Y2Ru2Ga3 (C2/m)

Y2Ru2Ga3 was derived from Y2Ni2Ga3 (C2/m) by replacing Ni by Ru.

The geometry is from r2SCAN (VASP, 450 eV cutoff) under symmetry constraints. Values from PBEsol (GPAW), the machine-learned potential SevenNet-l3i5 and GAM (VASP) follow a separate relaxation.

Computing times, on virtual CPUs of a shared Intel Xeon server
Method | k-points | One run
r2SCAN (VASP) | 9×9×6 | not given
r2SCAN (GPAW) | 9×9×6 | 5.1 min on 8 CPUs
PBEsol (GPAW) | 9×9×6 | 2 min on 6 CPUs
GAM (VASP) | 9×9×6 | not given
SevenNet-l3i5 | n/a | under 1 s on 1 CPU
One run is the wall time to compute the 7-atom cell from scratch, at fixed geometry with those k-points, plus any analysis of its bands, orbitals and charges, which differs between methods.

GAM is a nonseparable gradient functional of the Minnesota family, made for molecules, including those with transition metals. The density of states is a broadened average over interpolated bands, and can be 20% or more from the value at the Fermi level itself.

data_Y2Ru2Ga3
_symmetry_space_group_name_H-M 'C2/m'
_symmetry_Int_Tables_number 12
_cell_length_a 9.99
_cell_length_b 4.022
_cell_length_c 7.125
_cell_angle_alpha 90
_cell_angle_beta 113.84
_cell_angle_gamma 90
loop_
_atom_site_label
_atom_site_fract_x
_atom_site_fract_y
_atom_site_fract_z
Ru1 0.6264 0 0.2029
Ga1 0 0 0
Ga2 0.137 0 0.4467
Y1 0.3515 0 0.2355

Property | Method and value
Formation energy (eV/atom) | r2SCAN gives −0.622, PBEsol gives −0.578, SevenNet-l3i5 gives −0.598, GAM gives −0.476
Volume per atom (Å³) | r2SCAN gives 18.70, PBEsol gives 18.26, SevenNet-l3i5 gives 19.03, GAM gives 18.94
Bulk modulus (GPa) | SevenNet-l3i5 gives 100
Density of states at E_F (states/eV per atom) | r2SCAN gives 0.45, PBEsol gives 0.48, GAM gives 0.57

It has no band gap in r2SCAN.

At 0 K, SevenNet-l3i5 finds no imaginary vibration in a supercell of 56 atoms.